Tetragonal MgPdF4 from first principles

MgPdF4 was modelled from CaPdF4 (I4/mcm) by replacing Ca by Mg.

Method
r2SCAN: meta-GGA DFT (our DFT code), gave the structure
HSE06: hybrid DFT (VASP), at the r2SCAN geometry
PBEsol: plane-wave DFT (our DFT code), relaxed for itself

Computing times, on virtual CPUs of a shared AMD EPYC server
Method | k-points | One run
r2SCAN (our DFT code) | 7×7×7 | 50 s on 1 CPU
PBEsol (our DFT code) | 7×7×7 | 28 s on 1 CPU
mBJ (VASP) | 7×7×7 | not given
DD-RSH-CAM (our DFT code) | 4×4×4 | 57 s on 2 CPUs
HSE06 (VASP) | 4×4×4 | not given
One run is the wall time to compute the 12-atom cell from scratch, at fixed geometry with those k-points, plus any analysis of its bands, orbitals and charges, which differs between methods. One run of DD-RSH-CAM (our DFT code) leaves out the run for its permittivity.

A machine-learned potential finds that this structure, once disturbed, distorts and gains at least 84 meV per atom.

Structure
data_MgPdF4
_symmetry_space_group_name_H-M 'I4/mcm'
_symmetry_Int_Tables_number 140
_cell_length_a 5.101
_cell_length_b 5.101
_cell_length_c 10.389
_cell_angle_alpha 90
_cell_angle_beta 90
_cell_angle_gamma 90
loop_
_atom_site_label
_atom_site_fract_x
_atom_site_fract_y
_atom_site_fract_z
F1 0.3157 0.1843 0.1433
Mg1 0 0 0.25
Pd1 0 0.5 0

Mg has 8 F at 2.17 Å; Pd has 4 F at 2.00 Å.

Stability
At 0 K, r2SCAN finds no imaginary vibration at the zone centre, though PBEsol finds it unstable against strain.

Properties
Property | Method and value
Band gap (eV) | r2SCAN gives 1.25, HSE06 gives 3.17, PBEsol gives 0.87
Formation energy (eV/atom) | r2SCAN gives −2.484, PBEsol gives −2.208
Volume per atom (Å³) | r2SCAN gives 11.26, PBEsol gives 11.29
Highest TO phonon at Γ (cm⁻¹) | r2SCAN gives 548, PBEsol gives 536

In r2SCAN the gap is nearly direct; the valence edge is mainly Pd d; the conduction edge is mainly Pd d and F p. The hybrid DD-RSH-CAM in our DFT code disagrees on the band gap, giving 6.84 eV.